Tetragonal YScGe from first principles

The starting structure is that of LaScSi (I4/mmm), with Si replaced by Ge and La replaced by Y.

PBE: plane-wave DFT (our DFT code), gave the structure
PET-OMat-S: machine-learned potential, relaxed for itself
r2SCAN: meta-GGA DFT (our DFT code), relaxed for itself
PBEsol: plane-wave DFT (VASP), relaxed for itself

Computing times, on virtual CPUs of a shared Intel Xeon (Granite Rapids) server
Method | k-points | One run
PBE (our DFT code) | 8×8×8 | 49 s on 1 CPU
PBEsol (VASP) | 8×8×8 | not given
r2SCAN (our DFT code) | 8×8×8 | 80 s on 1 CPU
PET-OMat-S | n/a | under 1 s on 1 CPU
One run is the wall time to compute the 6-atom cell from scratch, at fixed geometry with those k-points, plus any analysis of its bands, orbitals and charges, which differs between methods.

The density of states is a broadened average over interpolated bands, and can be 20% or more from the value at the Fermi level itself.

The crystal is tetragonal, I4/mmm (No. 139), with a = 4.252 Å, c = 15.513 Å. Its sites are Sc 4c (0, 1/2, 0); Ge 4e (0, 0, 0.1289); Y 4e (0, 0, 0.3237).

At 0 K, PBE finds no imaginary vibration at the zone centre.

Property | Method and value
Formation energy (eV/atom) | PBE gives −0.755, PET-OMat-S gives −0.749, r2SCAN gives −0.861, PBEsol gives −0.796
Volume per atom (Å³) | PBE gives 23.38, PET-OMat-S gives 23.43, r2SCAN gives 23.25, PBEsol gives 22.53
Bulk modulus (GPa) | PBE gives 72, PET-OMat-S gives 67
Density of states at E_F (states/eV per atom) | PBE gives 1.25, r2SCAN gives 1.08, PBEsol gives 1.27
Shear modulus (GPa) | PBE gives 48, PET-OMat-S gives 44
Highest phonon at Γ (cm⁻¹) | PBE gives 243, PET-OMat-S gives 241

It has no band gap in PBE, and the states at the Fermi level are mainly Sc d and Y d.